Relaxed structures: Ni4Cu3In3

In Ni4Cu3In3, one Cu atom in 9 (6-fold site) was replaced by Zn or Au. All runs used one cell of 30 atoms, in which the atoms and the lattice relaxed.

Ni4Cu3In3 (P-3m1), relaxed in r2SCAN (VASP):
{"group": "P-3m1", "cell": {"a": 4.143, "c": 10.061}, "sites": [["Cu", "1b", 0, 0, 0.5], ["Cu", "2d", "1/3", "2/3", 0.1745], ["In", "1a", 0, 0, 0], ["In", "2d", "1/3", "2/3", 0.6821], ["Ni", "2d", "1/3", "2/3", 0.4305], ["Ni", "2d", "1/3", "2/3", 0.9309]]}

Ni4Cu3In3 (P-3m1), relaxed in PBEsol (VASP):
{"group": "P-3m1", "cell": {"a": 4.119, "c": 10.014}, "sites": [["Cu", "1b", 0, 0, 0.5], ["Cu", "2d", "1/3", "2/3", 0.1749], ["In", "1a", 0, 0, 0], ["In", "2d", "1/3", "2/3", 0.6825], ["Ni", "2d", "1/3", "2/3", 0.4308], ["Ni", "2d", "1/3", "2/3", 0.9311]]}

Ni4Cu3In3 (P-3m1), relaxed in r2SCAN-L (VASP):
{"group": "P-3m1", "cell": {"a": 4.168, "c": 10.118}, "sites": [["Cu", "1b", 0, 0, 0.5], ["Cu", "2d", "1/3", "2/3", 0.1748], ["In", "1a", 0, 0, 0], ["In", "2d", "1/3", "2/3", 0.682], ["Ni", "2d", "1/3", "2/3", 0.4302], ["Ni", "2d", "1/3", "2/3", 0.9308]]}

Zn substituting for Cu (6-fold site) in Ni4Cu3In3 (P-3m1), 1 in 9, relaxed in r2SCAN (VASP):
{"group": "P-31m", "cell": {"a": 7.182, "c": 10.084}, "sites": [["Cu", "2d", "1/3", "2/3", 0.5], ["Cu", "6k", 0, 0.3307, 0.8256], ["In", "1a", 0, 0, 0], ["In", "2c", "1/3", "2/3", 0], ["In", "6k", 0, 0.3404, 0.3172], ["Ni", "6k", 0, 0.3302, 0.5695], ["Ni", "6k", 0, 0.3336, 0.0689], ["Zn", "1b", 0, 0, 0.5]]}

Zn substituting for Cu (6-fold site) in Ni4Cu3In3 (P-3m1), 1 in 9, relaxed in PBEsol (VASP):
{"group": "P-31m", "cell": {"a": 7.143, "c": 10.039}, "sites": [["Cu", "2d", "1/3", "2/3", 0.5], ["Cu", "6k", 0, 0.3304, 0.8252], ["In", "1a", 0, 0, 0], ["In", "2c", "1/3", "2/3", 0], ["In", "6k", 0, 0.3405, 0.3168], ["Ni", "6k", 0, 0.3303, 0.5691], ["Ni", "6k", 0, 0.3336, 0.0686], ["Zn", "1b", 0, 0, 0.5]]}

Zn substituting for Cu (6-fold site) in Ni4Cu3In3 (P-3m1), 1 in 9, relaxed in r2SCAN-L (VASP):
{"group": "P-31m", "cell": {"a": 7.226, "c": 10.14}, "sites": [["Cu", "2d", "1/3", "2/3", 0.5], ["Cu", "6k", 0, 0.3308, 0.8253], ["In", "1a", 0, 0, 0], ["In", "2c", "1/3", "2/3", 0], ["In", "6k", 0, 0.3403, 0.3172], ["Ni", "6k", 0, 0.3301, 0.5697], ["Ni", "6k", 0, 0.3335, 0.0689], ["Zn", "1b", 0, 0, 0.5]]}

Au substituting for Cu (6-fold site) in Ni4Cu3In3 (P-3m1), 1 in 9, relaxed in r2SCAN (VASP):
{"group": "P-31m", "cell": {"a": 7.221, "c": 10.047}, "sites": [["Au", "1b", 0, 0, 0.5], ["Cu", "2d", "1/3", "2/3", 0.5], ["Cu", "6k", 0, 0.3339, 0.8258], ["In", "1a", 0, 0, 0], ["In", "2c", "1/3", "2/3", 0], ["In", "6k", 0, 0.332, 0.3168], ["Ni", "6k", 0, 0.3332, 0.068], ["Ni", "6k", 0, 0.3436, 0.5716]]}

Au substituting for Cu (6-fold site) in Ni4Cu3In3 (P-3m1), 1 in 9, relaxed in PBEsol (VASP):
{"group": "P-31m", "cell": {"a": 7.186, "c": 10.012}, "sites": [["Au", "1b", 0, 0, 0.5], ["Cu", "2d", "1/3", "2/3", 0.5], ["Cu", "6k", 0, 0.3338, 0.8255], ["In", "1a", 0, 0, 0], ["In", "2c", "1/3", "2/3", 0], ["In", "6k", 0, 0.3319, 0.3166], ["Ni", "6k", 0, 0.3332, 0.0678], ["Ni", "6k", 0, 0.3434, 0.5712]]}

Au substituting for Cu (6-fold site) in Ni4Cu3In3 (P-3m1), 1 in 9, relaxed in r2SCAN-L (VASP):
{"group": "P-31m", "cell": {"a": 7.277, "c": 10.11}, "sites": [["Au", "1b", 0, 0, 0.5], ["Cu", "2d", "1/3", "2/3", 0.5], ["Cu", "6k", 0, 0.3337, 0.8255], ["In", "1a", 0, 0, 0], ["In", "2c", "1/3", "2/3", 0], ["In", "6k", 0, 0.3319, 0.3167], ["Ni", "6k", 0, 0.3332, 0.0676], ["Ni", "6k", 0, 0.3441, 0.5718]]}
